Relaxed structures: Pb2TeS

Films of Pb2TeS with (110) faces were cut to different thicknesses. Each has the bulk's composition, and bare surfaces. Indices refer to the conventional cell of the ordered crystal (P4/mmm). On the cubic axes of the simpler crystal in which Te and S aren't told apart, (110) is of the type {100}. The in-plane lattice was held at the bulk's, and all atoms relaxed.

The (110) surface of Pb2TeS (P4/mmm), 6.3 Å film, relaxed in PBE (VASP):
8
Lattice="6.3251 0 0 0 6.3261 0 0 0 16.1603" pbc="T T F"
Te 3.163 3.163 6.263
Pb 0 3.163 6.725
S 0 0 6.77
Pb 3.163 0 6.828
Pb 3.163 3.163 9.332
Pb 0 0 9.436
S 0 3.163 9.39
Te 3.163 0 9.897

The (110) surface of Pb2TeS (P4/mmm), 9.5 Å film, relaxed in PBE (VASP):
12
Lattice="6.3251 0 0 0 6.3261 0 0 0 19.3207" pbc="T T F"
Te 3.163 3.163 6.379
Pb 3.163 0 6.55
S 0 0 6.746
Pb 0 3.163 6.841
Pb 0 0 9.66
Te 3.163 0 9.66
S 0 3.163 9.66
Pb 3.163 3.163 9.66
Pb 0 3.163 12.48
S 0 0 12.574
Pb 3.163 0 12.771
Te 3.163 3.163 12.942

The (110) surface of Pb2TeS (P4/mmm), 12.6 Å film, relaxed in PBE (VASP):
16
Lattice="6.3251 0 0 0 6.3261 0 0 0 22.481" pbc="T T F"
Te 3.163 3.163 6.149
Pb 3.163 0 6.663
Pb 0 3.163 6.731
S 0 0 6.763
Pb 3.163 3.163 9.313
S 0 3.163 9.433
Pb 0 0 9.469
Te 3.163 0 9.744
Te 3.163 3.163 12.737
S 0 0 13.048
Pb 0 3.163 13.012
Pb 3.163 0 13.168
S 0 3.163 15.717
Pb 0 0 15.75
Pb 3.163 3.163 15.818
Te 3.163 0 16.332
